Relaxed structures: YNbB4

In YNbB4, every Nb atom was replaced by V or Ta. Each began in the structure of YNbB4, and the atoms and the lattice relaxed within its symmetry.

YVB4 (Pmmm), held on the lattice of YNbB4, relaxed in PBEsol (VASP):
{"group": "Pmmm", "cell": {"a": 3.15, "b": 3.525, "c": 5.521}, "sites": [["B", "2r", 0, 0.5, 0.3074], ["B", "2t", 0.5, 0.5, 0.1557], ["V", "1a", 0, 0, 0], ["Y", "1d", 0.5, 0, 0.5]]}
